Relaxed structures: GaAl3N4

Biaxial strain was applied to GaAl3N4 in the (001) plane. Positive strain is tensile. Indices refer to the conventional cell of the ordered crystal (Cm). On the hexagonal axes of the simpler crystal in which Al and Ga aren't told apart, (001) is of the type {10-11}. The atoms and the rest of the lattice relaxed, so that the only stress is the imposed one.

GaAl3N4 (Cm), -0.5% biaxial strain in the (001) plane, relaxed in r2SCAN (VASP):
{"group": "Cm", "cell": {"a": 11.379, "b": 3.11, "c": 5.418, "beta": 118.0}, "sites": [["Al", "2a", 0.0012, 0.5, 0.1669], ["Al", "2a", 0.2499, 0, 0.5834], ["Al", "2a", 0.4984, 0.5, 0.6655], ["Ga", "2a", 0.2506, 0.5, 0.0832], ["N", "2a", 0.1862, 0, 0.8456], ["N", "2a", 0.1897, 0.5, 0.3628], ["N", "2a", 0.4393, 0, 0.7744], ["N", "2a", 0.4448, 0.5, 0.2781]]}

GaAl3N4 (Cm), -1% biaxial strain in the (001) plane, relaxed in r2SCAN (VASP):
{"group": "Cm", "cell": {"a": 11.322, "b": 3.094, "c": 5.425, "beta": 117.79}, "sites": [["Al", "2a", 0.0017, 0, 0.335], ["Al", "2a", 0.2502, 0.5, 0.4167], ["Al", "2a", 0.4988, 0, 0.8335], ["Ga", "2a", 0.2494, 0, 0.917], ["N", "2a", 0.0551, 0, 0.721], ["N", "2a", 0.0606, 0.5, 0.2246], ["N", "2a", 0.3102, 0, 0.6375], ["N", "2a", 0.3138, 0.5, 0.1547]]}

GaAl3N4 (Cm), -1.5% biaxial strain in the (001) plane, relaxed in r2SCAN (VASP):
{"group": "Cm", "cell": {"a": 11.265, "b": 3.078, "c": 5.432, "beta": 117.58}, "sites": [["Al", "2a", 0.0018, 0, 0.3355], ["Al", "2a", 0.2502, 0.5, 0.4168], ["Al", "2a", 0.4989, 0, 0.834], ["Ga", "2a", 0.2495, 0, 0.9171], ["N", "2a", 0.0551, 0, 0.7202], ["N", "2a", 0.0606, 0.5, 0.2237], ["N", "2a", 0.3101, 0, 0.6378], ["N", "2a", 0.3138, 0.5, 0.155]]}

GaAl3N4 (Cm), -1.5% biaxial strain in the (001) plane, other dimensions held, relaxed in r2SCAN (VASP):
{"group": "Cm", "cell": {"a": 11.265, "b": 3.078, "c": 5.392, "beta": 117.86}, "sites": [["Al", "2a", 0.0018, 0, 0.3351], ["Al", "2a", 0.2501, 0.5, 0.4166], ["Al", "2a", 0.4989, 0, 0.8335], ["Ga", "2a", 0.2495, 0, 0.9169], ["N", "2a", 0.0551, 0, 0.7211], ["N", "2a", 0.0606, 0.5, 0.2247], ["N", "2a", 0.3101, 0, 0.6374], ["N", "2a", 0.3138, 0.5, 0.1547]]}
